Computed properties of Rh2NiGe (P4/mmm)

Rh2NiGe was derived from Rh2CuGe (P4/mmm) by replacing Cu by Ni.

We optimised the atoms and lattice with plane-wave r2SCAN in our DFT code, keeping the symmetry. For comparison we relaxed it with the hybrid HSE06 (our DFT code), PBEsol (our DFT code) and the machine-learned potential PET-OMat-S.

Computing times, on virtual CPUs of a shared AMD EPYC server
Method | k-points | One run
r2SCAN (our DFT code) | 8×8×12 | 28 s on 1 CPU
r2SCAN (VASP) | 8×8×12 | not given
PBEsol (our DFT code) | 8×8×12 | 26 s on 1 CPU
MS-B86bl (VASP) | 8×8×12 | not given
r2SCAN+rVV10 (our DFT code) | 8×8×12 | 21 s on 1 CPU
HSE06 (our DFT code) | 7×7×10 | 64 s on 2 CPUs
PET-OMat-S | n/a | under 1 s on 1 CPU
One run is the wall time to compute the 4-atom cell from scratch, at fixed geometry with those k-points, plus any analysis of its bands, orbitals and charges, which differs between methods.

The cell's proportions changed by 24% as it relaxed. A machine-learned potential finds that this structure, once disturbed, distorts and gains at least 27 meV per atom. The properties listed below are for a state with no moment on Ni. The Fermi velocity is from interpolated bands, which at times puts it 10 to 20% too low. HSE06 tends to make a metal's bands too wide and its moments too large, so a GGA is often nearer to measurement. The density of states is a broadened average over interpolated bands, and can be 20% or more from the value at the Fermi level itself.

Property | r2SCAN | HSE06 | PBEsol | PET-OMat-S
Formation energy (eV/atom) | −0.254 | −0.369 | −0.293 | −0.269
Volume per atom (Å³) | 12.94 | 12.80 | 12.79 | 13.31
Bulk modulus (GPa) | n/a | n/a | 240 | 207
Density of states at E_F (states/eV per atom) | 0.96 | 0.69 | 0.98 | n/a
Shear modulus (GPa) | n/a | n/a | 84 | 75
Debye temperature from elasticity (K) | n/a | n/a | 396 | 376
Highest phonon at Γ (cm⁻¹) | 263 | 287 | 265 | 253
Mean Fermi velocity (10⁵ m/s) | 2.9 | 3.8 | 2.9 | n/a

It has no band gap in r2SCAN, and the states at the Fermi level are mainly Rh d and Ni d. It has none in HSE06 either.

At 0 K, r2SCAN finds no imaginary vibration at the zone centre, though PET-OMat-S finds it unstable, with imaginary vibration in a supercell of 64 atoms (down to 88i cm⁻¹).

The crystal is tetragonal, P4/mmm (No. 123), with a = 3.915 Å, c = 3.377 Å. Its sites are Ni 1a (0, 0, 0); Ge 1c (1/2, 1/2, 0); Rh 2e (0, 1/2, 1/2).